Computed properties of CsCdInBr2Cl4 (C2)

CsCdInBr2Cl4 was built from CsZnInCl6 (P312) by replacing 33.3% of the Cl by Br in an ordered pattern, then replacing Zn by Cd.

Method
We optimised the atoms and lattice with plane-wave r2SCAN in our DFT code, keeping the symmetry. We then ran the hybrid HSE06 (VASP) on the result. For comparison we relaxed it with PBEsol (our DFT code).

Computing times, on virtual CPUs of a shared AMD EPYC server
Method | k-points | One run
r2SCAN (our DFT code) | 5×5×3 | 80 s on 1 CPU
PBEsol (our DFT code) | 5×5×3 | 77 s on 1 CPU
r2SCAN+D4+SOC (our DFT code) | 5×5×3 | 3 min on 6 CPUs
TM (VASP) | 5×5×3 | not given
HSE06 (VASP) | 3×3×2 | not given
DD-r2SCANH (VASP) | 3×3×2 | not given
HSE06+BSE (VASP) | 4×4×3 | not given
One run is the wall time to compute the 9-atom cell from scratch, at fixed geometry with those k-points, plus any analysis of its bands, orbitals and charges, which differs between methods. One run of DD-r2SCANH (VASP) leaves out the run for its permittivity. The time of a method with +BSE in its name includes its semilocal bands and screening, but not the run whose gap it borrows.

The formation energy's elemental references include the Br2 molecule.

Structure
data_CsCdInBr2Cl4
_symmetry_space_group_name_H-M 'C2'
_symmetry_Int_Tables_number 5
_cell_length_a 6.903
_cell_length_b 11.68
_cell_length_c 7.965
_cell_angle_alpha 90
_cell_angle_beta 93.41
_cell_angle_gamma 90
loop_
_atom_site_label
_atom_site_fract_x
_atom_site_fract_y
_atom_site_fract_z
Cl1 0.2068 0.1761 0.678
Br1 0.3103 0.3123 0.2939
Cl2 0.3596 0.0007 0.3164
Cd1 0 0.3282 0.5
In1 0 0.6621 0.5
Cs1 0 0.0317 0

Properties
Property | r2SCAN | HSE06 | PBEsol
Band gap (eV) | 3.84 | 4.54 | 3.23
Formation energy (eV/atom) | −1.554 | n/a | −1.343
Volume per atom (Å³) | 35.62 | n/a | 34.58
Mean static permittivity | 6.4 | n/a | 6.9
Bulk modulus (GPa) | n/a | n/a | 15
Harmonic-mean electron mass (m_e) | 0.696 | n/a | 0.608

In r2SCAN the valence edge is mainly Br p and Cl p. The hybrid DD-r2SCANH in the program VASP disagrees on the band gap, giving 6.43 eV. Excitons were added by the Bethe-Salpeter equation (HSE06+BSE, in VASP), on PBEsol bands moved rigidly to the gap of HSE06. In tests, such excitons' binding energies lay up to 35% above those of published calculations. The ions are held still. In a polar crystal their screening weakens the real binding, at times severalfold if it is well under 1 eV. The equation's k-mesh and limited bands can put its refractive index 5% off, or 10% near the absorption edge. HSE06's gap is often 1 to 3 eV too narrow in a wide-gap crystal, and about 1 eV in a thin film, which puts the excitons too low by as much, and an index up to 15% too high. In HSE06+BSE, the lowest direct exciton's binding energy is 1.33 eV, the lowest bright exciton's energy is 3.46 eV and the mean refractive index at 589 nm is 1.89. The binding energy counts from the smallest direct gap, and that exciton is dark or weak.

Stability
At 0 K, r2SCAN finds no imaginary vibration at the zone centre, though the machine-learned potential PET-OMat-S finds almost no stiffness against one strain.